Relaxed structures: Cd3HgSeTe3

In Cd3HgSeTe3, one Te atom in 12 (site 1 of 3) was replaced by S, As or Sb. All runs used one cell of 32 atoms, in which the atoms and the lattice relaxed.

Cd3HgSeTe3 (P1), relaxed in r2SCAN+D4:
32
Lattice="6.1578 -2.2798 7.731 7.5414 6.8362 -0.013 -8.9264 2.2793 7.756" pbc="T T T"
Cd 3.367 2.278 1.918
Te 6.145 6.835 2.414
Cd -0.751 2.278 3.977
Cd 6.791 4.557 3.964
Te 2.051 2.278 4.385
Te 9.593 4.556 4.372
Te 2.051 6.836 4.385
Cd 2.899 -0.001 5.794
Cd -4.643 2.279 5.806
Cd 2.899 4.557 5.794
Se 5.494 0 6.29
Se -2.048 2.28 6.302
Se 5.494 4.558 6.289
Hg 6.115 2.28 7.664
Hg -1.427 4.56 7.676
Hg 6.115 6.838 7.663
Te 8.892 2.277 8.142
Te 1.35 -0.001 8.155
Te -6.192 2.279 8.167
Te 1.35 4.557 8.155
Cd 9.525 4.557 9.649
Cd 1.983 2.278 9.661
Cd 1.982 6.836 9.661
Te 4.761 2.277 10.158
Te -2.781 4.557 10.17
Te 4.76 6.835 10.157
Cd -2.135 2.278 11.72
Cd 5.407 4.556 11.707
Te 0.667 2.278 12.128
Cd 1.514 4.557 13.537
Se 4.109 4.558 14.033
Hg 4.73 6.838 15.407

S substituting for Te (site 1 of 3) in Cd3HgSeTe3 (P1), 1 in 12, relaxed in r2SCAN:
32
Lattice="6.141 -2.2731 7.7133 7.5208 6.818 -0.0124 -8.9006 2.2722 7.7371" pbc="T T T"
Cd 3.402 2.329 1.912
Te 6.178 6.778 2.433
Cd -0.74 2.266 3.965
Cd 7.01 4.549 3.992
Te 2.066 2.242 4.382
S 9.577 4.543 4.359
Te 2.058 6.815 4.395
Cd 2.805 -0.173 5.658
Cd -4.641 2.29 5.837
Cd 2.926 4.53 5.809
Se 5.407 -0.026 6.235
Se 5.541 4.534 6.242
Se -2.037 2.27 6.297
Hg 6.066 2.242 7.642
Hg -1.449 4.576 7.621
Hg 6.068 6.794 7.682
Te 1.347 -0.054 8.096
Te 8.864 2.289 8.058
Te -6.165 2.261 8.226
Te 1.334 4.59 8.166
Cd 1.949 2.248 9.591
Cd 9.528 4.513 9.646
Cd 1.862 6.813 9.827
Te 4.729 2.264 10.131
Te -2.715 4.59 10.169
Te 4.686 6.815 10.158
Cd -2.118 2.273 11.686
Cd 5.401 4.541 11.686
Te 0.679 2.305 12.099
Cd 1.446 4.715 13.376
Se 4.039 4.591 13.972
Hg -2.784 0.035 15.371

S substituting for Te (site 1 of 3) in Cd3HgSeTe3 (P1), 1 in 12, relaxed in PBEsol:
32
Lattice="6.0773 -2.2514 7.6419 7.4428 6.7514 -0.0126 -8.8088 2.2503 7.6659" pbc="T T T"
Cd 3.368 2.305 1.899
Te 6.114 6.712 2.406
Cd -0.736 2.245 3.923
Cd 6.933 4.504 3.95
Te 2.04 2.221 4.344
S 9.473 4.499 4.321
Te 2.032 6.749 4.357
Cd 2.773 -0.171 5.609
Cd -4.596 2.268 5.786
Cd 2.894 4.486 5.757
Se 5.353 -0.027 6.179
Se -2.013 2.249 6.24
Se 5.486 4.49 6.186
Hg -1.43 4.532 7.548
Hg 6.004 2.218 7.561
Hg 6.007 6.732 7.6
Te 1.336 -0.053 8.026
Te 8.773 2.265 7.987
Te 1.325 4.547 8.094
Te -6.099 2.238 8.154
Cd 1.931 2.227 9.509
Cd 9.429 4.468 9.561
Cd 1.847 6.748 9.745
Te 4.683 2.243 10.034
Te -2.685 4.543 10.072
Te 4.641 6.748 10.059
Cd -2.1 2.249 11.575
Cd 5.34 4.497 11.573
Te 0.668 2.282 11.99
Cd 1.426 4.67 13.255
Se 3.999 4.544 13.844
Hg -2.756 0.028 15.223

As substituting for Te (site 1 of 3) in Cd3HgSeTe3 (P1), 1 in 12, relaxed in r2SCAN:
32
Lattice="6.1714 -2.2645 7.7718 7.5494 6.8104 -0.0003 -8.8968 2.242 7.7512" pbc="T T T"
Cd 3.379 2.273 1.936
Te 6.17 6.765 2.435
Cd -0.729 2.241 3.971
Cd 7.051 4.534 4.024
Te 2.073 2.232 4.418
As 9.614 4.536 4.407
Te 2.071 6.802 4.386
Cd 2.878 -0.189 5.7
Cd -4.613 2.264 5.825
Cd 2.925 4.525 5.818
Se 5.474 0.013 6.308
Se -2.017 2.241 6.315
Se 5.53 4.533 6.274
Hg 6.131 2.289 7.691
Hg -1.408 4.517 7.698
Hg 6.143 6.755 7.721
Te 1.382 -0.011 8.149
Te -6.162 2.221 8.191
Te 8.915 2.262 8.155
Te 1.379 4.561 8.191
Cd 2 2.262 9.684
Cd 9.563 4.529 9.681
Cd 1.897 6.802 9.871
Te 4.786 2.265 10.197
Te -2.737 4.541 10.204
Te 4.748 6.796 10.187
Cd -2.087 2.245 11.745
Cd 5.426 4.546 11.771
Te 0.715 2.283 12.175
Cd 1.518 4.704 13.472
Se 4.118 4.527 14.084
Hg -2.769 0.009 15.443

As substituting for Te (site 1 of 3) in Cd3HgSeTe3 (P1), 1 in 12, relaxed in PBEsol:
32
Lattice="6.1121 -2.2403 7.7002 7.4753 6.7414 0.002 -8.8053 2.2173 7.6749" pbc="T T T"
Cd 3.348 2.249 1.923
Te 6.112 6.695 2.412
Cd -0.721 2.218 3.927
Cd 6.972 4.487 3.984
Te 2.051 6.732 4.345
Te 2.051 2.209 4.38
As 9.517 4.491 4.372
Cd 2.848 -0.181 5.652
Cd -4.569 2.239 5.768
Cd 2.895 4.479 5.764
Se 5.479 4.487 6.219
Se 5.422 0.012 6.253
Se -1.993 2.219 6.255
Hg 6.073 2.263 7.615
Hg -1.387 4.472 7.62
Hg 6.085 6.693 7.639
Te 1.373 -0.008 8.074
Te -6.094 2.195 8.114
Te 8.832 2.238 8.084
Te 1.373 4.516 8.118
Cd 1.986 2.24 9.598
Cd 9.473 4.485 9.592
Cd 1.89 6.731 9.779
Te 4.743 2.243 10.1
Te -2.704 4.493 10.105
Te 4.706 6.727 10.089
Cd -2.064 2.22 11.63
Cd 5.376 4.501 11.658
Te 0.709 2.26 12.064
Cd 1.505 4.649 13.351
Se 4.083 4.48 13.955
Hg -2.734 0.004 15.291

Sb substituting for Te (site 1 of 3) in Cd3HgSeTe3 (P1), 1 in 12, relaxed in r2SCAN:
32
Lattice="6.2101 -2.2836 7.7904 7.604 6.8471 -0.012 -8.9573 2.2365 7.7662" pbc="T T T"
Cd 3.375 2.261 1.946
Te 6.178 6.818 2.414
Cd -0.742 2.244 3.974
Cd 6.942 4.546 3.997
Te 2.066 2.245 4.429
Sb 9.667 4.552 4.405
Te 2.076 6.83 4.38
Cd 2.982 -0.082 5.79
Cd -4.638 2.262 5.805
Cd 2.918 4.552 5.816
Se 5.571 0.018 6.343
Se -2.04 2.244 6.316
Se 5.521 4.553 6.3
Hg 6.192 2.32 7.712
Hg -1.404 4.507 7.731
Hg 6.193 6.8 7.696
Te 1.379 -0.008 8.17
Te -6.211 2.24 8.159
Te 8.97 2.257 8.21
Te 1.388 4.547 8.199
Cd 2.037 2.263 9.71
Cd 9.606 4.562 9.689
Cd 2.005 6.851 9.751
Te 4.824 2.259 10.214
Te -2.796 4.509 10.206
Te 4.824 6.811 10.188
Cd -2.096 2.236 11.765
Cd 5.46 4.546 11.784
Te 0.718 2.266 12.184
Cd 1.578 4.601 13.591
Se 4.186 4.502 14.124
Hg 4.806 6.807 15.48

Sb substituting for Te (site 1 of 3) in Cd3HgSeTe3 (P1), 1 in 12, relaxed in PBEsol:
32
Lattice="6.1467 -2.2592 7.7285 7.5168 6.7819 -0.002 -8.847 2.218 7.691" pbc="T T T"
Cd 3.343 2.239 1.935
Te 6.116 6.754 2.402
Cd -0.73 2.225 3.937
Cd 6.86 4.502 3.96
Te 2.056 6.766 4.347
Te 2.047 2.229 4.396
Sb 9.563 4.512 4.384
Cd 2.943 -0.075 5.746
Cd -4.585 2.24 5.75
Cd 2.893 4.511 5.767
Se 5.51 0.023 6.3
Se -2.009 2.226 6.264
Se 5.475 4.512 6.255
Hg 6.126 2.296 7.648
Hg 6.123 6.741 7.631
Hg -1.378 4.468 7.652
Te 1.37 -0.002 8.108
Te -6.131 2.22 8.088
Te 1.387 4.504 8.133
Te 8.88 2.239 8.153
Cd 2.024 2.242 9.635
Cd 9.51 4.524 9.616
Cd 1.992 6.782 9.665
Te 4.782 2.242 10.133
Te -2.747 4.47 10.114
Te 4.778 6.75 10.11
Cd -2.067 2.219 11.661
Cd 5.408 4.506 11.686
Te 0.716 2.247 12.086
Cd 1.569 4.554 13.478
Se 4.153 4.466 14.012
Hg 4.764 6.75 15.343

Sb substituting for Te (site 1 of 3) in Cd3HgSeTe3 (P1), 1 in 12, relaxed in r2SCAN+D4:
32
Lattice="6.1844 -2.2744 7.7553 7.5723 6.819 -0.012 -8.9191 2.2265 7.7301" pbc="T T T"
Cd 3.357 2.25 1.936
Te 6.15 6.789 2.405
Cd -0.737 2.234 3.957
Cd 6.91 4.525 3.976
Te 2.058 2.236 4.411
Sb 9.624 4.534 4.389
Te 2.067 6.802 4.357
Cd 2.975 -0.082 5.761
Cd -4.616 2.251 5.777
Cd 2.906 4.535 5.787
Se 5.55 0.02 6.319
Se -2.029 2.234 6.29
Se 5.499 4.535 6.272
Hg 6.166 2.315 7.679
Hg -1.397 4.487 7.699
Hg 6.167 6.773 7.661
Te 1.375 -0.008 8.128
Te -6.186 2.229 8.118
Te 8.935 2.247 8.169
Te 1.384 4.529 8.161
Cd 9.564 4.544 9.64
Cd 2.029 2.252 9.663
Cd 1.995 6.823 9.708
Te 4.804 6.782 10.142
Te 4.804 2.248 10.169
Te -2.787 4.488 10.161
Cd -2.085 2.225 11.713
Cd 5.438 4.527 11.732
Te 0.717 2.254 12.128
Cd 1.576 4.58 13.526
Se 4.17 4.481 14.063
Hg 4.783 6.779 15.41
